Relaxed structures: HgMnS2

Biaxial strain was applied to HgMnS2 in the (001) plane. Positive strain is tensile. Indices refer to the conventional cell of the ordered crystal (Cm). The atoms and the rest of the lattice relaxed, so that the only stress is the imposed one.

HgMnS2 (Cm), -0.8% biaxial strain in the (001) plane, spin-polarized, relaxed in PBE (VASP):
{"group": "Cm", "cell": {"a": 6.914, "b": 4.058, "c": 6.746, "beta": 90.64}, "sites": [["Hg", "2a", 0.3299, 0, 0.487], ["Mn", "2a", 0.004, 0, 0.0028], ["S", "2a", 0.3365, 0, 0.1076], ["S", "2a", 0.4962, 0.5, 0.6505]]}

HgMnS2 (Cm), -1.6% biaxial strain in the (001) plane, spin-polarized, relaxed in PBE (VASP):
{"group": "Cm", "cell": {"a": 6.858, "b": 4.026, "c": 6.792, "beta": 90.61}, "sites": [["Hg", "2a", 0.3295, 0, 0.4851], ["Mn", "2a", 0.0044, 0, 0.0011], ["S", "2a", 0.3368, 0, 0.1094], ["S", "2a", 0.496, 0.5, 0.6523]]}

HgMnS2 (Cm), -2.4% biaxial strain in the (001) plane, spin-polarized, relaxed in PBE (VASP):
{"group": "Cm", "cell": {"a": 6.803, "b": 3.993, "c": 6.837, "beta": 90.59}, "sites": [["Hg", "2a", 0.3291, 0, 0.4832], ["Mn", "2a", 0.0048, 0, 0.9995], ["S", "2a", 0.3371, 0, 0.1111], ["S", "2a", 0.4956, 0.5, 0.6542]]}

HgMnS2 (Cm), -2.4% biaxial strain in the (001) plane, other dimensions held, spin-polarized, relaxed in PBE (VASP):
{"group": "Cm", "cell": {"a": 6.803, "b": 3.993, "c": 6.701, "beta": 90.62}, "sites": [["Hg", "2a", 0.3279, 0, 0.4843], ["Mn", "2a", 0.0058, 0, 0.0027], ["S", "2a", 0.3383, 0, 0.108], ["S", "2a", 0.4948, 0.5, 0.653]]}
